Crystal record: HfZrGa2 (I41md)

The starting structure is a calculated one from the Open Quantum Materials Database.

How was it computed?
We optimised the atoms and lattice with plane-wave PBEsol in our DFT code, keeping the symmetry. We then ran the hybrid HSE06 (our DFT code) on the result. For comparison we relaxed it with the machine-learned potential MACE-MPA-0 and r2SCAN (our DFT code).

Computing times, on virtual CPUs of a shared AMD EPYC server
Method | k-points | One run
PBEsol (our DFT code) | 9×9×4 | 1.8 min on 1 CPU
r2SCAN (our DFT code) | 9×9×4 | 95 s on 1 CPU
TM (VASP) | 9×9×4 | not given
HISS (our DFT code) | 9×9×4 | 1.7 min on 8 CPUs
HSE06 (our DFT code) | 9×9×4 | 1.7 min on 8 CPUs
MACE-MPA-0 | n/a | under 1 s on 1 CPU
One run is the wall time to compute the 8-atom cell from scratch, at fixed geometry with those k-points, plus any analysis of its bands, orbitals and charges, which differs between methods.

HSE06 tends to make a metal's bands too wide and its moments too large, so a GGA is often nearer to measurement. The density of states is a broadened average over interpolated bands, and can be 20% or more from the value at the Fermi level itself.

Where are the atoms?
The crystal is tetragonal (I41md). Its primitive cell in POSCAR format:
HfZrGa2
1.0
-3.8213 0 0
0 3.8213 0
-1.9105 -1.9105 -10.0878
Ga Zr Hf
4 2 2
Direct
0.5322 0.4678 0.9356
0.7822 0.7178 0.4356
0.8627 0.1373 0.2746
0.1127 0.3873 0.7746
0.3946 0.6053 0.2107
0.6447 0.8554 0.7107
0.0002 0.9998 0.9997
0.2502 0.2498 0.4997

What is known of its stability?
At 0 K, PBEsol finds no imaginary vibration at the zone centre.

What does the calculation predict?
Property | PBEsol | HSE06 | MACE-MPA-0 | r2SCAN
Formation energy (eV/atom) | −0.630 | n/a | −0.592 | −0.668
Volume per atom (Å³) | 18.41 | n/a | 18.94 | 18.81
Bulk modulus (GPa) | 129 | n/a | 107 | 128
Density of states at E_F (states/eV per atom) | 0.52 | 0.36 | n/a | 0.46
Shear modulus (GPa) | 82 | n/a | 63 | 85
Debye temperature from elasticity (K) | 374 | n/a | 328 | 381

It has no band gap in PBEsol, and the states at the Fermi level are mainly Zr d and Hf d. It has none in HISS or HSE06 either. Local-orbital PBEsol in the program CP2K has no result, as it failed a test of convergence.